Relaxed structures: Au2In2SnSb

In Au2In2SnSb, every Au atom was replaced by Co, Cu or Ag. Each began in the structure of Au2In2SnSb, and the atoms and the lattice relaxed within its symmetry.

Au2In2SnSb (R3m), relaxed in PBEsol (our DFT code):
{"group": "R3m", "cell": {"a": 4.613, "c": 23.731}, "sites": [["Au", "3a", 0, 0, 0.5009], ["Au", "3a", 0, 0, 0.9979], ["In", "3a", 0, 0, 0.1258], ["In", "3a", 0, 0, 0.875], ["Sb", "3a", 0, 0, 0.38], ["Sn", "3a", 0, 0, 0.6204]]}

Au2In2SnSb (R3m), relaxed in optB86b-vdW (VASP):
{"group": "R3m", "cell": {"a": 4.64, "c": 24.189}, "sites": [["Au", "3a", 0, 0, 0.5015], ["Au", "3a", 0, 0, 0.9972], ["In", "3a", 0, 0, 0.1247], ["In", "3a", 0, 0, 0.8756], ["Sb", "3a", 0, 0, 0.3807], ["Sn", "3a", 0, 0, 0.6204]]}

Au2In2SnSb (R3m), relaxed in r2SCAN+rVV10 (our DFT code):
{"group": "R3m", "cell": {"a": 4.597, "c": 23.976}, "sites": [["Au", "3a", 0, 0, 0.5015], ["Au", "3a", 0, 0, 0.9967], ["In", "3a", 0, 0, 0.1253], ["In", "3a", 0, 0, 0.8753], ["Sb", "3a", 0, 0, 0.3815], ["Sn", "3a", 0, 0, 0.6196]]}

Au2In2SnSb (R3m), relaxed in MS-B86bl (VASP):
{"group": "R3m", "cell": {"a": 4.642, "c": 23.632}, "sites": [["Au", "3a", 0, 0, 0.5005], ["Au", "3a", 0, 0, 0.9984], ["In", "3a", 0, 0, 0.1266], ["In", "3a", 0, 0, 0.8746], ["Sb", "3a", 0, 0, 0.3792], ["Sn", "3a", 0, 0, 0.6206]]}

Au2In2SnSb (R3m), relaxed in HSE06 (our DFT code):
{"group": "R3m", "cell": {"a": 4.604, "c": 24.353}, "sites": [["Au", "3a", 0, 0, 0.5013], ["Au", "3a", 0, 0, 0.9969], ["In", "3a", 0, 0, 0.1238], ["In", "3a", 0, 0, 0.8764], ["Sb", "3a", 0, 0, 0.3823], ["Sn", "3a", 0, 0, 0.6194]]}

Au2In2SnSb (R3m), relaxed in LDA (SIESTA):
{"group": "R3m", "cell": {"a": 4.565, "c": 23.681}, "sites": [["Au", "3a", 0, 0, 0.0022], ["Au", "3a", 0, 0, 0.499], ["In", "3a", 0, 0, 0.1245], ["In", "3a", 0, 0, 0.8743], ["Sb", "3a", 0, 0, 0.6198], ["Sn", "3a", 0, 0, 0.3802]]}

Co2In2SnSb (R3m), relaxed in PBEsol (our DFT code):
{"group": "R3m", "cell": {"a": 4.316, "c": 21.255}, "sites": [["Co", "3a", 0, 0, 0.0017], ["Co", "3a", 0, 0, 0.4979], ["In", "3a", 0, 0, 0.1281], ["In", "3a", 0, 0, 0.8744], ["Sb", "3a", 0, 0, 0.3764], ["Sn", "3a", 0, 0, 0.6215]]}

Co2In2SnSb (R3m), relaxed in r2SCAN+rVV10 (our DFT code):
{"group": "R3m", "cell": {"a": 4.307, "c": 21.361}, "sites": [["Co", "3a", 0, 0, 0.5022], ["Co", "3a", 0, 0, 0.9983], ["In", "3a", 0, 0, 0.1252], ["In", "3a", 0, 0, 0.8721], ["Sb", "3a", 0, 0, 0.6232], ["Sn", "3a", 0, 0, 0.379]]}

Co2In2SnSb (R3m), relaxed in LDA (SIESTA):
{"group": "R3m", "cell": {"a": 4.277, "c": 21.115}, "sites": [["Co", "3a", 0, 0, 0.0018], ["Co", "3a", 0, 0, 0.498], ["In", "3a", 0, 0, 0.1284], ["In", "3a", 0, 0, 0.8743], ["Sb", "3a", 0, 0, 0.3766], ["Sn", "3a", 0, 0, 0.621]]}

Cu2In2SnSb (R3m), relaxed in PBEsol (our DFT code):
{"group": "R3m", "cell": {"a": 4.446, "c": 22.404}, "sites": [["Cu", "3a", 0, 0, 0.5011], ["Cu", "3a", 0, 0, 0.9998], ["In", "3a", 0, 0, 0.1257], ["In", "3a", 0, 0, 0.8717], ["Sb", "3a", 0, 0, 0.6219], ["Sn", "3a", 0, 0, 0.3799]]}

Cu2In2SnSb (R3m), relaxed in optB86b-vdW (VASP):
{"group": "R3m", "cell": {"a": 4.492, "c": 22.692}, "sites": [["Cu", "3a", 0, 0, 0.501], ["Cu", "3a", 0, 0, 0], ["In", "3a", 0, 0, 0.1255], ["In", "3a", 0, 0, 0.8719], ["Sb", "3a", 0, 0, 0.6218], ["Sn", "3a", 0, 0, 0.3799]]}

Cu2In2SnSb (R3m), relaxed in r2SCAN+rVV10 (our DFT code):
{"group": "R3m", "cell": {"a": 4.445, "c": 22.514}, "sites": [["Cu", "3a", 0, 0, 0.499], ["Cu", "3a", 0, 0, 0.9998], ["In", "3a", 0, 0, 0.1285], ["In", "3a", 0, 0, 0.8745], ["Sb", "3a", 0, 0, 0.3787], ["Sn", "3a", 0, 0, 0.6195]]}

Cu2In2SnSb (R3m), relaxed in TM (VASP):
{"group": "R3m", "cell": {"a": 4.423, "c": 22.316}, "sites": [["Cu", "3a", 0, 0, 0], ["Cu", "3a", 0, 0, 0.5005], ["In", "3a", 0, 0, 0.1257], ["In", "3a", 0, 0, 0.872], ["Sb", "3a", 0, 0, 0.6217], ["Sn", "3a", 0, 0, 0.3801]]}

Cu2In2SnSb (R3m), relaxed in MS-B86bl (VASP):
{"group": "R3m", "cell": {"a": 4.477, "c": 22.452}, "sites": [["Cu", "3a", 0, 0, 0.5012], ["Cu", "3a", 0, 0, 0.9997], ["In", "3a", 0, 0, 0.1258], ["In", "3a", 0, 0, 0.8716], ["Sb", "3a", 0, 0, 0.6221], ["Sn", "3a", 0, 0, 0.3796]]}

Cu2In2SnSb (R3m), relaxed in HSE06 (our DFT code):
{"group": "R3m", "cell": {"a": 4.454, "c": 23.134}, "sites": [["Cu", "3a", 0, 0, 0.4988], ["Cu", "3a", 0, 0, 0.9999], ["In", "3a", 0, 0, 0.1261], ["In", "3a", 0, 0, 0.876], ["Sb", "3a", 0, 0, 0.3803], ["Sn", "3a", 0, 0, 0.6189]]}

Cu2In2SnSb (R3m), relaxed in LDA (SIESTA):
{"group": "R3m", "cell": {"a": 4.407, "c": 22.241}, "sites": [["Cu", "3a", 0, 0, 0.4992], ["Cu", "3a", 0, 0, 0.9998], ["In", "3a", 0, 0, 0.1286], ["In", "3a", 0, 0, 0.8742], ["Sb", "3a", 0, 0, 0.3783], ["Sn", "3a", 0, 0, 0.6199]]}

Ag2In2SnSb (R3m), relaxed in r2SCAN (our DFT code):
{"group": "R3m", "cell": {"a": 4.601, "c": 24.63}, "sites": [["Ag", "3a", 0, 0, 0.5002], ["Ag", "3a", 0, 0, 0.9987], ["In", "3a", 0, 0, 0.1224], ["In", "3a", 0, 0, 0.8787], ["Sb", "3a", 0, 0, 0.3834], ["Sn", "3a", 0, 0, 0.6166]]}

Ag2In2SnSb (R3m), relaxed in PBEsol (our DFT code):
{"group": "R3m", "cell": {"a": 4.61, "c": 23.861}, "sites": [["Ag", "3a", 0, 0, 0.4997], ["Ag", "3a", 0, 0, 0.9995], ["In", "3a", 0, 0, 0.1248], ["In", "3a", 0, 0, 0.8767], ["Sb", "3a", 0, 0, 0.3801], ["Sn", "3a", 0, 0, 0.6191]]}

Ag2In2SnSb (R3m), relaxed in r2SCAN+rVV10 (our DFT code):
{"group": "R3m", "cell": {"a": 4.571, "c": 24.483}, "sites": [["Ag", "3a", 0, 0, 0.5001], ["Ag", "3a", 0, 0, 0.9987], ["In", "3a", 0, 0, 0.1227], ["In", "3a", 0, 0, 0.8786], ["Sb", "3a", 0, 0, 0.3832], ["Sn", "3a", 0, 0, 0.6167]]}

Ag2In2SnSb (R3m), relaxed in LDA (SIESTA):
{"group": "R3m", "cell": {"a": 4.553, "c": 23.827}, "sites": [["Ag", "3a", 0, 0, 0.0009], ["Ag", "3a", 0, 0, 0.5], ["In", "3a", 0, 0, 0.123], ["In", "3a", 0, 0, 0.8754], ["Sb", "3a", 0, 0, 0.6193], ["Sn", "3a", 0, 0, 0.3814]]}

Cu2In2SnSb (R3m), held on the lattice of Au2In2SnSb, relaxed in r2SCAN (our DFT code):
{"group": "R3m", "cell": {"a": 4.624, "c": 24.11}, "sites": [["Cu", "3a", 0, 0, 0.4983], ["Cu", "3a", 0, 0, 0.9997], ["In", "3a", 0, 0, 0.1276], ["In", "3a", 0, 0, 0.8754], ["Sb", "3a", 0, 0, 0.38], ["Sn", "3a", 0, 0, 0.6191]]}

Cu2In2SnSb (R3m), held on the lattice of Au2In2SnSb, relaxed in PBEsol (our DFT code):
{"group": "R3m", "cell": {"a": 4.613, "c": 23.731}, "sites": [["Cu", "3a", 0, 0, 0.5018], ["Cu", "3a", 0, 0, 0.9993], ["In", "3a", 0, 0, 0.1253], ["In", "3a", 0, 0, 0.8725], ["Sb", "3a", 0, 0, 0.6214], ["Sn", "3a", 0, 0, 0.3798]]}

Cu2In2SnSb (R3m), held on the lattice of Au2In2SnSb, relaxed in r2SCAN+rVV10 (our DFT code):
{"group": "R3m", "cell": {"a": 4.598, "c": 23.973}, "sites": [["Cu", "3a", 0, 0, 0.0004], ["Cu", "3a", 0, 0, 0.5016], ["In", "3a", 0, 0, 0.1247], ["In", "3a", 0, 0, 0.8723], ["Sb", "3a", 0, 0, 0.62], ["Sn", "3a", 0, 0, 0.3811]]}

Cu2In2SnSb (R3m), held on the lattice of Au2In2SnSb, relaxed in LDA (SIESTA):
{"group": "R3m", "cell": {"a": 4.566, "c": 23.684}, "sites": [["Cu", "3a", 0, 0, 0.4989], ["Cu", "3a", 0, 0, 0.9999], ["In", "3a", 0, 0, 0.128], ["In", "3a", 0, 0, 0.8748], ["Sb", "3a", 0, 0, 0.3789], ["Sn", "3a", 0, 0, 0.6196]]}
